Relaxed structures: FeH

The amount of Co in FeH was varied, by putting it in place of one Fe atom (site 1 of 2) in cells of 32 and 8 atoms. In each cell the atoms and the lattice relaxed.

FeH (P63/mmc), spin-polarized, relaxed in HSE06:
{"group": "P6_3/mmc", "cell": {"a": 2.656, "c": 9.484}, "sites": [["Fe", "2a", 0, 0, 0], ["Fe", "2c", "1/3", "2/3", 0.25], ["H", "4f", "1/3", "2/3", 0.6236]]}

Co substituting for Fe (site 1 of 2) in FeH (P63/mmc), 6.25% Co, spin-polarized, relaxed in r2SCAN:
{"group": "P-3m1", "cell": {"a": 5.271, "c": 9.0}, "sites": [["Co", "1a", 0, 0, 0], ["Fe", "1b", 0, 0, 0.5], ["Fe", "2d", "1/3", "2/3", 0.752], ["Fe", "3e", 0, 0.5, 0], ["Fe", "3f", 0, 0.5, 0.5], ["Fe", "6i", 0.1669, 0.3337, 0.2458], ["H", "2d", "1/3", "2/3", 0.1184], ["H", "2d", "1/3", "2/3", 0.3759], ["H", "6i", 0.1559, 0.3117, 0.8887], ["H", "6i", 0.1657, 0.3314, 0.6269]]}

Co substituting for Fe (site 1 of 2) in FeH (P63/mmc), 6.25% Co, spin-polarized, relaxed in PBEsol:
{"group": "P-3m1", "cell": {"a": 5.225, "c": 8.485}, "sites": [["Co", "1a", 0, 0, 0], ["Fe", "1b", 0, 0, 0.5], ["Fe", "2d", "1/3", "2/3", 0.75], ["Fe", "3e", 0, 0.5, 0], ["Fe", "3f", 0, 0.5, 0.5], ["Fe", "6i", 0.1667, 0.3334, 0.2499], ["H", "2d", "1/3", "2/3", 0.1204], ["H", "2d", "1/3", "2/3", 0.3818], ["H", "6i", 0.167, 0.3339, 0.6196], ["H", "6i", 0.167, 0.3339, 0.8801]]}

Co substituting for Fe (site 1 of 2) in FeH (P63/mmc), 6.25% Co, spin-polarized, relaxed in HSE06:
{"group": "P-3m1", "cell": {"a": 5.322, "c": 9.406}, "sites": [["Co", "1a", 0, 0, 0], ["Fe", "1b", 0, 0, 0.5], ["Fe", "2d", "1/3", "2/3", 0.7511], ["Fe", "3e", 0, 0.5, 0], ["Fe", "3f", 0, 0.5, 0.5], ["Fe", "6i", 0.1674, 0.3347, 0.2487], ["H", "2d", "1/3", "2/3", 0.1221], ["H", "2d", "1/3", "2/3", 0.3768], ["H", "6i", 0.163, 0.326, 0.8787], ["H", "6i", 0.1666, 0.3332, 0.6251]]}

Co substituting for Fe (site 1 of 2) in FeH (P63/mmc), 25% Co, spin-polarized, relaxed in r2SCAN:
8
Lattice="2.6306 0 0 -1.3153 2.2782 0 0 0 8.8559" pbc="T T T"
Co 0 0 0
H 1.315 0.759 0.952
Fe 0 1.519 2.162
H 1.315 0.759 3.315
Fe 0 0 4.428
H 0 1.519 5.54
Fe 1.315 0.759 6.694
H 0 1.519 7.904

Co substituting for Fe (site 1 of 2) in FeH (P63/mmc), 25% Co, spin-polarized, relaxed in PBEsol:
8
Lattice="2.6147 0 0 -1.3073 2.2644 0 0 0 8.4623" pbc="T T T"
Co 0 0 0
H 1.307 0.755 1
Fe 0 1.51 2.112
H 1.307 0.755 3.238
Fe 0 0 4.231
H 0 1.51 5.225
Fe 1.307 0.755 6.35
H 0 1.51 7.462

Co substituting for Fe (site 1 of 2) in FeH (P63/mmc), 25% Co, spin-polarized, relaxed in HSE06:
8
Lattice="2.6709 0 0 -1.3355 2.3131 0 0 0 9.3562" pbc="T T T"
Co 0 0 0
H 1.335 0.771 1.105
Fe 0 1.542 2.311
H 1.335 0.771 3.506
Fe 0 0 4.678
H 0 1.542 5.85
Fe 1.335 0.771 7.045
H 0 1.542 8.251
